Computed properties of Hf4ZrSSe9 (P3m1)

The starting structure is that of HfSe2 (P-3m1), with 1/5 of the Hf replaced by Zr and 1/10 of the Se replaced by S in one ordered arrangement.

Method
We optimised the atoms and lattice with plane-wave r2SCAN+D3(BJ) in our DFT code, keeping the symmetry. For comparison we relaxed it with the hybrid HSE06+D3(BJ) (our DFT code) and rVV10 (our DFT code).

Computing times, on virtual CPUs of a shared AMD EPYC server
Method | k-points | One run
r2SCAN+D3(BJ) (our DFT code) | 10×10×1 | 74 s on 2 CPUs
r2SCAN+D3(BJ) (VASP) | 10×10×1 | not given
rVV10 (our DFT code) | 10×10×1 | 83 s on 1 CPU
r2SCAN+D3(BJ)-ATM (our DFT code) | 10×10×1 | 68 s on 2 CPUs
HSE06+D3(BJ) (our DFT code) | 10×10×1 | 2.3 min on 12 CPUs
sX-LDA (VASP) | 5×5×1 | not given
One run is the wall time to compute the 15-atom cell from scratch, at fixed geometry with those k-points, plus any analysis of its bands, orbitals and charges, which differs between methods.

The formation energy's elemental references include the S8 molecule. HSE06+D3(BJ) (our DFT code): In tests on layered crystals, this functional made a layer's own lattice about 1% too small, and put the layers about 3% too close.

Properties
Property | r2SCAN+D3(BJ) | HSE06+D3(BJ) | rVV10
Band gap (eV) | 0.72 | 0.81 | 0.40
Formation energy (eV/atom) | −1.589 | −1.566 | −1.324
Volume per atom (Å³) | 25.00 | 23.47 | 25.52
Harmonic-mean electron mass (m_e) | 0.674 | 0.544 | 0.646
Harmonic-mean hole mass (m_e) | 0.29 | 0.40 | 0.31

In r2SCAN+D3(BJ) the gap is indirect; the valence edge is mainly Se p; the conduction edge is mainly Zr d.

Structure
The crystal is trigonal (P3m1). Its primitive cell in POSCAR format:
Hf4ZrSSe9
1.0
3.7465 0 0
-1.8732 3.2446 0
0 0 30.8439
S Se Zr Hf
1 9 1 4
Direct
0 0 0.7513
0 0 0.1491
0.6667 0.3333 0.0488
0 0 0.3505
0.6667 0.3333 0.2502
0 0 0.552
0.6667 0.3333 0.4516
0.6667 0.3333 0.653
0 0 0.9477
0.6667 0.3333 0.8482
0.3333 0.6667 0.796
0.3333 0.6667 0.9982
0.3333 0.6667 0.1997
0.3333 0.6667 0.4011
0.3333 0.6667 0.6025

Hf has 6 Se at 2.67 Å; Zr has 3 S at 2.56 and 3 Se at 2.70 Å.